Relaxed structures: Ba4P2O

In Ba4P2O, a fraction x of the O atoms was replaced by S. Every composition used one cell of 14 atoms with 2 of these sites, and the atoms and the lattice relaxed.

Ba4P2O (Cmce), relaxed in SG4 (VASP):
{"group": "Cmce", "cell": {"a": 7.053, "b": 16.29, "c": 7.432}, "sites": [["Ba", "8e", 0.25, 0.0188, 0.25], ["Ba", "8f", 0, 0.1769, 0.9372], ["O", "4a", 0, 0, 0], ["P", "8f", 0, 0.134, 0.5251]]}

Ba4P2O (Cmce), relaxed in r2SCAN+D3(BJ)-ATM (our DFT code):
{"group": "Cmce", "cell": {"a": 7.136, "b": 16.553, "c": 7.464}, "sites": [["Ba", "8e", 0.25, 0.0182, 0.75], ["Ba", "8f", 0, 0.1766, 0.0604], ["O", "4a", 0, 0, 0], ["P", "8f", 0, 0.1352, 0.4783]]}

Ba4P2O (Cmce), relaxed in HISS+SOC (our DFT code):
{"group": "Cmce", "cell": {"a": 7.141, "b": 16.564, "c": 7.462}, "sites": [["Ba", "8e", 0.25, 0.0173, 0.25], ["Ba", "8f", 0, 0.1766, 0.9388], ["O", "4a", 0, 0, 0], ["P", "8f", 0, 0.135, 0.5214]]}

Ba8P4SO (C2/m), unstable to distortion according to a learned potential, relaxed in PBEsol (our DFT code):
{"group": "C2/m", "cell": {"a": 16.08, "b": 7.282, "c": 7.974, "beta": 90.64}, "sites": [["Ba", "4i", 0.1797, 0, 0.9061], ["Ba", "4i", 0.1849, 0.5, 0.5956], ["Ba", "8j", 0.0301, 0.237, 0.2322], ["O", "2a", 0, 0, 0], ["P", "4i", 0.1318, 0, 0.5347], ["P", "4i", 0.1336, 0.5, 0.9721], ["S", "2d", 0, 0.5, 0.5]]}

Ba8P4SO (C2/m), unstable to distortion according to a learned potential, relaxed in r2SCAN (our DFT code):
{"group": "C2/m", "cell": {"a": 16.45, "b": 7.419, "c": 8.021, "beta": 90.62}, "sites": [["Ba", "4i", 0.18, 0, 0.9059], ["Ba", "4i", 0.1843, 0.5, 0.5944], ["Ba", "8j", 0.0295, 0.2368, 0.2323], ["O", "2a", 0, 0, 0], ["P", "4i", 0.1335, 0, 0.5303], ["P", "4i", 0.1349, 0.5, 0.976], ["S", "2d", 0, 0.5, 0.5]]}

Ba8P4SO (C2/m), unstable to distortion according to a learned potential, relaxed in SG4 (VASP):
{"group": "C2/m", "cell": {"a": 16.037, "b": 7.269, "c": 7.98, "beta": 90.65}, "sites": [["Ba", "4i", 0.1801, 0, 0.9068], ["Ba", "4i", 0.1852, 0.5, 0.5947], ["Ba", "8j", 0.0295, 0.2373, 0.2323], ["O", "2a", 0, 0, 0], ["P", "4i", 0.1311, 0, 0.536], ["P", "4i", 0.133, 0.5, 0.9704], ["S", "2d", 0, 0.5, 0.5]]}

Ba8P4SO (C2/m), unstable to distortion according to a learned potential, relaxed in r2SCAN+D3(BJ)-ATM (our DFT code):
{"group": "C2/m", "cell": {"a": 16.357, "b": 7.369, "c": 8.004, "beta": 90.63}, "sites": [["Ba", "4i", 0.1797, 0, 0.9066], ["Ba", "4i", 0.1846, 0.5, 0.5943], ["Ba", "8j", 0.0299, 0.2369, 0.2323], ["O", "2a", 0, 0, 0], ["P", "4i", 0.1333, 0, 0.5312], ["P", "4i", 0.1349, 0.5, 0.9754], ["S", "2d", 0, 0.5, 0.5]]}

Ba8P4SO (C2/m), unstable to distortion according to a learned potential, relaxed in HISS+SOC (our DFT code):
{"group": "C2/m", "cell": {"a": 16.377, "b": 7.402, "c": 7.989, "beta": 90.56}, "sites": [["Ba", "4i", 0.1805, 0, 0.9052], ["Ba", "4i", 0.1844, 0.5, 0.5944], ["Ba", "8j", 0.0285, 0.2368, 0.2324], ["O", "2a", 0, 0, 0], ["P", "4i", 0.1334, 0, 0.5299], ["P", "4i", 0.1348, 0.5, 0.9758], ["S", "2d", 0, 0.5, 0.5]]}

Ba4P2S (Cmce), unstable to distortion according to a learned potential, relaxed in PBEsol (our DFT code) (doubtful: two programs disagree under PBEsol):
{"group": "Cmce", "cell": {"a": 7.642, "b": 16.241, "c": 8.26}, "sites": [["Ba", "8e", 0.25, 0.0481, 0.25], ["Ba", "8f", 0, 0.1833, 0.8803], ["P", "8f", 0, 0.1379, 0.5186], ["S", "4a", 0, 0, 0]]}

Ba4P2S (Cmce), unstable to distortion according to a learned potential, relaxed in r2SCAN (our DFT code) (doubtful: two programs disagree under PBEsol):
{"group": "Cmce", "cell": {"a": 7.823, "b": 16.731, "c": 8.275}, "sites": [["Ba", "8e", 0.25, 0.0501, 0.25], ["Ba", "8f", 0, 0.1825, 0.8782], ["P", "8f", 0, 0.1411, 0.5105], ["S", "4a", 0, 0, 0]]}

Ba4P2S (Cmce), unstable to distortion according to a learned potential, relaxed in r2SCAN+D3(BJ)-ATM (our DFT code):
{"group": "Cmce", "cell": {"a": 7.739, "b": 16.576, "c": 8.289}, "sites": [["Ba", "8e", 0.25, 0.0493, 0.25], ["Ba", "8f", 0, 0.1828, 0.8798], ["P", "8f", 0, 0.14, 0.5142], ["S", "4a", 0, 0, 0]]}

Ba4P2S (Cmce), unstable to distortion according to a learned potential, relaxed in HISS+SOC (our DFT code):
{"group": "Cmce", "cell": {"a": 7.84, "b": 16.702, "c": 8.213}, "sites": [["Ba", "8e", 0.25, 0.0505, 0.75], ["Ba", "8f", 0, 0.1824, 0.1235], ["P", "8f", 0, 0.1417, 0.4923], ["S", "4a", 0, 0, 0]]}
